Relaxed structures: LiPt

In LiPt, every Pt atom was replaced by Pd or Ag. Each began in the structure of LiPt, and the atoms and the lattice relaxed within its symmetry.

LiPt (P-6m2), relaxed in r2SCAN (our DFT code):
{"group": "P-6m2", "cell": {"a": 2.737, "c": 4.201}, "sites": [["Li", "1b", 0, 0, 0.5], ["Pt", "1e", "2/3", "1/3", 0]]}

LiPd (P-6m2), relaxed in r2SCAN (our DFT code):
{"group": "P-6m2", "cell": {"a": 2.771, "c": 4.128}, "sites": [["Li", "1b", 0, 0, 0.5], ["Pd", "1e", "2/3", "1/3", 0]]}

LiAg (P-6m2), relaxed in PBEsol (our DFT code):
{"group": "P-6m2", "cell": {"a": 2.874, "c": 4.41}, "sites": [["Ag", "1e", "2/3", "1/3", 0], ["Li", "1b", 0, 0, 0.5]]}

LiAg (P-6m2), relaxed in PBE (VASP):
{"group": "P-6m2", "cell": {"a": 2.956, "c": 4.416}, "sites": [["Ag", "1e", "2/3", "1/3", 0], ["Li", "1b", 0, 0, 0.5]]}

LiAg (P-6m2), relaxed in r2SCAN (our DFT code):
{"group": "P-6m2", "cell": {"a": 2.906, "c": 4.444}, "sites": [["Ag", "1e", "2/3", "1/3", 0], ["Li", "1b", 0, 0, 0.5]]}

LiAg (P-6m2), held on the lattice of LiPt, relaxed in PBEsol (our DFT code):
{"group": "P-6m2", "cell": {"a": 2.718, "c": 4.216}, "sites": [["Ag", "1e", "2/3", "1/3", 0], ["Li", "1b", 0, 0, 0.5]]}

LiAg (P-6m2), held on the lattice of LiPt, relaxed in r2SCAN (our DFT code):
{"group": "P-6m2", "cell": {"a": 2.737, "c": 4.201}, "sites": [["Ag", "1e", "2/3", "1/3", 0], ["Li", "1b", 0, 0, 0.5]]}

LiAg (P-6m2), held on the lattice of LiPt, relaxed in PBE (SIESTA):
{"group": "P-6m2", "cell": {"a": 2.755, "c": 4.243}, "sites": [["Ag", "1e", "2/3", "1/3", 0], ["Li", "1b", 0, 0, 0.5]]}
